WMoRh6 (P-6m2)

This crystal was modelled from WMoCo6 (P-6m2; itself made from WCo3 by substitution) by replacing Co by Rh.

VASP relaxed the cell in PBE, with PBE PAW potentials (Mo_sv, Rh_pv, W_sv), a 450 eV cutoff, Gaussian smearing of 0.1 eV. A copy was also relaxed with the machine-learned potential MACE-MPA-0.

Computing times, on virtual CPUs of a shared server
Method | k-points | One run
PBE (VASP) | 9×9×10 | not given
r2SCAN (GPAW) | 9×9×10 | 18 min on 8 CPUs
MACE-MPA-0 | n/a | under 1 s on 1 CPU
One run is the wall time to compute the 8-atom cell from scratch, at fixed geometry with those k-points, plus any analysis of its bands, orbitals and charges, which differs between methods.

The density of states is a broadened average over interpolated bands, and can be 20% or more from the value at the Fermi level itself.

Method | Formation energy (eV/atom) | Volume per atom (Å³) | Bulk modulus (GPa) | Density of states at E_F (states/eV per atom)
PBE | −0.270 | 14.32 | n/a | 0.82
MACE-MPA-0 | −0.254 | 14.34 | 315 | n/a

It has no band gap in PBE, and the states at the Fermi level are mainly Rh d.

At 0 K, MACE-MPA-0 finds no imaginary vibration in a supercell of 64 atoms.

The crystal is hexagonal (P-6m2). Its primitive cell in JSON:
{"lattice_angstrom": [[5.5002, 0.0, 0.0], [-2.7501, 4.7633, 0.0], [0.0, 0.0, 4.3727]], "species": ["Rh", "Rh", "Rh", "Rh", "Rh", "Rh", "Mo", "W"], "fractional": [[0.5001, 0.0002, 0.0], [0.8339, 0.1661, 0.5], [0.3321, 0.1661, 0.5], [0.9998, 0.4999, 0.0], [0.5001, 0.4999, 0.0], [0.8339, 0.6679, 0.5], [0.0, 0.0, 0.0], [0.3333, 0.6667, 0.5]]}